V3Co3B (Fd-3m)

The starting structure is that of Ta3Co3C (Fd-3m), with Ta replaced by V, and C replaced by B.

VASP relaxed the atoms and the lattice in PBE, with PBE PAW potentials (B, V_pv, Co), a 520 eV cutoff, Gaussian smearing of 0.1 eV and 4×4×4 k-points along the computed cell's own vectors. The spins are collinear and spin–orbit coupling is left out, so no moment has an orbital part. An atom's moment is the part within a sphere round it, so the atoms' moments needn't add up to the cell's.

Computing times, on virtual CPUs of a shared server
Method | k-points | Work | Runs | Total CPU time
PBE (VASP) | 4×4×4 | 1 cell of 28 atoms, relaxed | 2 | 5.5 h
A total includes any relaxation, mostly from another method's geometry, and further runs for band edges, spin states, other properties or references, whose cells and meshes can differ.

The PBE formation energy is against the pure elements, each relaxed by the same method, and has no fitted corrections. In a test on known compounds, such values lay typically 0.05 eV per atom from measured enthalpies, and over 0.18 in one case of ten. It doesn't show whether the crystal is stable against other compounds.

The crystal is cubic (Fd-3m). Its 28-atom cell in POSCAR format:
V3Co3B
1.0
0 5.4019 5.4019
5.4019 0 5.4019
5.4019 5.4019 0
B V Co
4 12 12
Direct
0.625 0.625 0.625
0.625 0.625 0.125
0.125 0.625 0.625
0.625 0.125 0.625
0.7014 0.2986 0.7014
0.2986 0.7014 0.2986
0.5486 0.9514 0.5486
0.5486 0.9514 0.9514
0.9514 0.5486 0.5486
0.9514 0.5486 0.9514
0.2986 0.2986 0.7014
0.5486 0.5486 0.9514
0.7014 0.7014 0.2986
0.7014 0.2986 0.2986
0.9514 0.9514 0.5486
0.2986 0.7014 0.7014
0.125 0.125 0.125
0.3326 0.3326 0.0022
0.0022 0.3326 0.3326
0.9174 0.2478 0.9174
0.2478 0.9174 0.9174
0.9174 0.9174 0.9174
0.9174 0.9174 0.2478
0.3326 0.0022 0.3326
0.625 0.125 0.125
0.125 0.125 0.625
0.125 0.625 0.125
0.3326 0.3326 0.3326

Spin moments in μB, in the same order of atoms:
PBE: 0.00 0.00 0.00 0.00 0.00 0.00 0.00 0.00 0.00 0.00 0.00 0.00 0.00 0.00 0.00 0.00 0.00 0.00 0.00 0.00 0.00 0.00 0.00 0.00 0.00 0.00 0.00 0.00

Property | Method and value
Net spin moment of the 28-atom cell | PBE gives 0.00 μB
Formation energy | PBE gives −0.152 eV/atom
Volume | PBE gives 11.26 Å³ per atom

In PBE the state given has no atom with a moment of 0.1 μB or more, and no gap or one of under 0.1 eV. Its spins started with sizes of 2.5 μB on V and 2.5 μB on Co. The crystal was relaxed from a start with parallel spins. No antiparallel start was tried, and one might keep its moments. The relaxation kept the symmetry of the atoms and their starting spins. Any distortions of under 0.02 Å were then averaged out.